Crystal record: Sr2AgAuPd2Si4 (C222)

Sr2AgAuPd2Si4 was derived from SrAuCuSi2 (I-4m2) by replacing 50% of the Au by Ag in an ordered pattern, then replacing Cu by Pd.

How was it computed?
Our DFT code relaxed the cell in r2SCAN, with our DFT code's soft PAW datasets, plane waves to 500 eV, Gaussian smearing of 0.1 eV. A copy was also relaxed with the hybrid HSE06 (our DFT code), PBEsol (our DFT code) and the machine-learned potential SevenNet-l3i5.

Computing times, on virtual CPUs of a shared AMD EPYC server
Method | k-points | One run
r2SCAN (our DFT code) | 7×7×6 | 2.1 min on 1 CPU
PBEsol (our DFT code) | 7×7×6 | 80 s on 1 CPU
r2SCAN+rVV10 (our DFT code) | 7×7×6 | 1.7 min on 1 CPU
MS1 (VASP) | 7×7×6 | not given
HSEsol (our DFT code) | 7×7×6 | 86 s on 8 CPUs
HSE06 (our DFT code) | 7×7×6 | 97 s on 8 CPUs
SevenNet-l3i5 | n/a | under 1 s on 1 CPU
One run is the wall time to compute the 10-atom cell from scratch, at fixed geometry with those k-points, plus any analysis of its bands, orbitals and charges, which differs between methods.

HSE06 tends to make a metal's bands too wide and its moments too large, so a GGA is often nearer to measurement. The density of states is a broadened average over interpolated bands, and can be 20% or more from the value at the Fermi level itself.

Where are the atoms?
The crystal is orthorhombic (C222). Its primitive cell in fractional coordinates:
a, b, c = 5.886, 5.886, 6.187 Å; α, β, γ = 90°, 90°, 63.47°
Si 0.617 0.6232 0.9961
Si 0.1232 0.117 0.5039
Si 0.8768 0.883 0.5039
Si 0.383 0.3768 0.9961
Pd 0.5 0 0.25
Pd 0 0.5 0.75
Sr 0 0 0.0014
Sr 0.5 0.5 0.4986
Ag 0 0.5 0.25
Au 0.5 0 0.75

What does the calculation predict?
Formation energy (eV/atom): r2SCAN gives −0.580, HSE06 gives −0.575, PBEsol gives −0.615, SevenNet-l3i5 gives −0.557
Volume per atom (Å³): r2SCAN gives 19.18, HSE06 gives 19.20, PBEsol gives 18.71, SevenNet-l3i5 gives 19.50
Bulk modulus (GPa): HSE06 gives 95, PBEsol gives 101, SevenNet-l3i5 gives 87
Density of states at E_F (states/eV per atom): r2SCAN gives 0.38, HSE06 gives 0.31, PBEsol gives 0.43
Shear modulus (GPa): HSE06 gives 48, PBEsol gives 49, SevenNet-l3i5 gives 31
Debye temperature from elasticity (K): HSE06 gives 324, PBEsol gives 327, SevenNet-l3i5 gives 263

It has no band gap in r2SCAN. It has none in HSEsol or HSE06 either.

What is known of its stability?
At 0 K, r2SCAN finds no imaginary vibration at the zone centre.